Relaxed structures: SrPbSn2O6

Biaxial strain was applied to SrPbSn2O6 in the (100) plane. Positive strain is tensile. The atoms and the rest of the lattice relaxed, so that the only stress is the imposed one.

SrPbSn2O6 (I-42m), unstable to distortion according to a learned potential, relaxed in LAK (VASP):
{"group": "I-42m", "cell": {"a": 5.728, "c": 8.289}, "sites": [["O", "4c", 0, 0.5, 0], ["O", "8i", 0.2013, 0.2013, 0.2481], ["Pb", "2b", 0, 0, 0.5], ["Sn", "4d", 0, 0.5, 0.25], ["Sr", "2a", 0, 0, 0]]}

SrPbSn2O6 (I-42m), -1.5% biaxial strain in the (100) plane, relaxed in HSE06 (VASP):
{"group": "I222", "cell": {"a": 5.603, "b": 5.76, "c": 8.112}, "sites": [["O", "2a", 0, 0, 0], ["O", "2c", 0, 0, 0.5], ["O", "8k", 0.2004, 0.2982, 0.2478], ["Pb", "2b", 0, 0.5, 0.5], ["Sn", "4i", 0, 0, 0.25], ["Sr", "2d", 0, 0.5, 0]]}

SrPbSn2O6 (I-42m), -1.5% biaxial strain in the (100) plane, relaxed in PBEsol (VASP):
{"group": "I222", "cell": {"a": 5.596, "b": 5.757, "c": 8.159}, "sites": [["O", "2a", 0, 0, 0], ["O", "2c", 0, 0, 0.5], ["O", "8k", 0.1949, 0.3034, 0.2473], ["Pb", "2b", 0, 0.5, 0.5], ["Sn", "4i", 0, 0, 0.2501], ["Sr", "2d", 0, 0.5, 0]]}

SrPbSn2O6 (I-42m), -1.5% biaxial strain in the (100) plane, relaxed in r2SCAN (VASP):
{"group": "I222", "cell": {"a": 5.614, "b": 5.771, "c": 8.14}, "sites": [["O", "2a", 0, 0, 0], ["O", "2c", 0, 0, 0.5], ["O", "8k", 0.1998, 0.2987, 0.2481], ["Pb", "2b", 0, 0.5, 0.5], ["Sn", "4i", 0, 0, 0.25], ["Sr", "2d", 0, 0.5, 0]]}

SrPbSn2O6 (I-42m), +1.5% biaxial strain in the (100) plane, relaxed in HSE06 (VASP):
{"group": "I222", "cell": {"a": 5.619, "b": 5.774, "c": 8.359}, "sites": [["O", "2a", 0, 0, 0], ["O", "2c", 0, 0, 0.5], ["O", "8k", 0.1982, 0.3005, 0.7521], ["Pb", "2b", 0, 0.5, 0.5], ["Sn", "4i", 0, 0, 0.2501], ["Sr", "2d", 0, 0.5, 0]]}

SrPbSn2O6 (I-42m), +1.5% biaxial strain in the (100) plane, relaxed in PBEsol (VASP):
{"group": "I222", "cell": {"a": 5.608, "b": 5.766, "c": 8.407}, "sites": [["O", "2a", 0, 0, 0], ["O", "2c", 0, 0, 0.5], ["O", "8k", 0.1922, 0.3061, 0.7527], ["Pb", "2b", 0, 0.5, 0.5], ["Sn", "4i", 0, 0, 0.2501], ["Sr", "2d", 0, 0.5, 0]]}

SrPbSn2O6 (I-42m), +1.5% biaxial strain in the (100) plane, relaxed in r2SCAN (VASP):
{"group": "I222", "cell": {"a": 5.63, "b": 5.785, "c": 8.388}, "sites": [["O", "2a", 0, 0, 0], ["O", "2c", 0, 0, 0.5], ["O", "8k", 0.1974, 0.3012, 0.7519], ["Pb", "2b", 0, 0.5, 0.5], ["Sn", "4i", 0, 0, 0.2501], ["Sr", "2d", 0, 0.5, 0]]}

SrPbSn2O6 (I-42m), +3% biaxial strain in the (100) plane, relaxed in HSE06 (VASP):
{"group": "I222", "cell": {"a": 5.552, "b": 5.859, "c": 8.483}, "sites": [["O", "2a", 0, 0, 0], ["O", "2c", 0, 0, 0.5], ["O", "8k", 0.1964, 0.3013, 0.7521], ["Pb", "2b", 0, 0.5, 0.5], ["Sn", "4i", 0, 0, 0.2501], ["Sr", "2d", 0, 0.5, 0]]}

SrPbSn2O6 (I-42m), +3% biaxial strain in the (100) plane, relaxed in PBEsol (VASP):
{"group": "I222", "cell": {"a": 5.538, "b": 5.851, "c": 8.531}, "sites": [["O", "2a", 0, 0, 0], ["O", "2c", 0, 0, 0.5], ["O", "8k", 0.1899, 0.307, 0.7527], ["Pb", "2b", 0, 0.5, 0.5], ["Sn", "4i", 0, 0, 0.2501], ["Sr", "2d", 0, 0.5, 0]]}

SrPbSn2O6 (I-42m), +3% biaxial strain in the (100) plane, relaxed in r2SCAN (VASP):
{"group": "I222", "cell": {"a": 5.564, "b": 5.87, "c": 8.512}, "sites": [["O", "2a", 0, 0, 0], ["O", "2c", 0, 0, 0.5], ["O", "8k", 0.1953, 0.302, 0.7519], ["Pb", "2b", 0, 0.5, 0.5], ["Sn", "4i", 0, 0, 0.2501], ["Sr", "2d", 0, 0.5, 0]]}

SrPbSn2O6 (I-42m), +3% biaxial strain in the (100) plane, relaxed in LAK (VASP):
{"group": "I222", "cell": {"a": 5.593, "b": 5.9, "c": 8.538}, "sites": [["O", "2a", 0, 0, 0], ["O", "2c", 0, 0, 0.5], ["O", "8k", 0.1975, 0.3006, 0.752], ["Pb", "2b", 0, 0.5, 0.5], ["Sn", "4i", 0, 0, 0.2501], ["Sr", "2d", 0, 0.5, 0]]}

SrPbSn2O6 (I-42m), +3% biaxial strain in the (100) plane, other dimensions held, relaxed in HSE06 (VASP):
{"group": "I222", "cell": {"a": 5.688, "b": 5.859, "c": 8.483}, "sites": [["O", "2a", 0, 0, 0], ["O", "2c", 0, 0, 0.5], ["O", "8k", 0.2001, 0.2991, 0.7517], ["Pb", "2b", 0, 0.5, 0.5], ["Sn", "4i", 0, 0, 0.2501], ["Sr", "2d", 0, 0.5, 0]]}

SrPbSn2O6 (I-42m), +3% biaxial strain in the (100) plane, other dimensions held, relaxed in PBEsol (VASP):
{"group": "I222", "cell": {"a": 5.681, "b": 5.851, "c": 8.531}, "sites": [["O", "2a", 0, 0, 0], ["O", "2c", 0, 0, 0.5], ["O", "8k", 0.1936, 0.3052, 0.7522], ["Pb", "2b", 0, 0.5, 0.5], ["Sn", "4i", 0, 0, 0.2501], ["Sr", "2d", 0, 0.5, 0]]}

SrPbSn2O6 (I-42m), +3% biaxial strain in the (100) plane, other dimensions held, relaxed in r2SCAN (VASP):
{"group": "I222", "cell": {"a": 5.699, "b": 5.87, "c": 8.512}, "sites": [["O", "2a", 0, 0, 0], ["O", "2c", 0, 0, 0.5], ["O", "8k", 0.1988, 0.3001, 0.7515], ["Pb", "2b", 0, 0.5, 0.5], ["Sn", "4i", 0, 0, 0.2501], ["Sr", "2d", 0, 0.5, 0]]}
